ScB2C2 (P4/mbm)

This crystal was built from YB2C2 (P4/mbm) by replacing Y by Sc.

Structure relaxed by PBEsol in the program VASP. Relaxed separately: the machine-learned potential PET-OMAD-S.

Computing times, on virtual CPUs of a shared Intel Xeon server
Method | k-points | One run
PBEsol (VASP) | 6×6×9 | 53 s on 1 CPU
r2SCAN (VASP) | 6×6×9 | 3.5 min on 1 CPU
PET-OMAD-S | n/a | under 1 s on 1 CPU
One run is the wall time to compute the 10-atom cell from scratch, at fixed geometry with those k-points, plus any analysis of its bands, orbitals and charges, which differs between methods.

The formation energy's elemental references include diamond-cubic C. The thermal expansion is from quasi-harmonic theory to first order, for the perfect crystal. Against 85 measured crystals, PBEsol's mean coefficient was typically 8% off in insulators and 12% in metals, mostly too low, and one time in ten a quarter off or more. The phonons were computed in supercells, with k-meshes of their own and a smearing of 0.3 eV. The learned potential's expansion is only a rough guide: typically 10% off PBEsol's, and at times a third or more. A metal's electrons add a small part, which the learned potential leaves out. The heat capacity is that of harmonic phonons and any free electrons at the static lattice, with the work of expansion. Against 97 measured crystals, PBEsol's heat capacity was typically 1.5% off, and one time in ten 5% or more.

Property | PBEsol | PET-OMAD-S
Formation energy (eV/atom) | −0.424 | −0.415
Volume per atom (Å³) | 8.89 | 8.87
Mean linear thermal expansion coefficient at 300 K (10⁻⁶/K) | 6.48 | 6.41
Heat capacity at constant pressure at 300 K (J/(K·mol of atoms)) | 14.3 | 14.4

It has no band gap in PBEsol, and the states at the Fermi level are mainly Sc d.

At 0 K, PBEsol finds no imaginary vibration at the zone centre.

The crystal is tetragonal (P4/mbm). Its primitive cell in extended XYZ format, in Å:
10
Lattice="5.262 0 0 0 5.262 0 0 0 3.2114" pbc="T T T"
B 4.551 1.92 1.606
B 0.711 3.342 1.606
B 1.92 0.711 1.606
B 3.342 4.551 1.606
C 3.492 0.861 1.606
C 1.77 4.401 1.606
C 0.861 1.77 1.606
C 4.401 3.492 1.606
Sc 2.631 2.631 0
Sc 0 0 0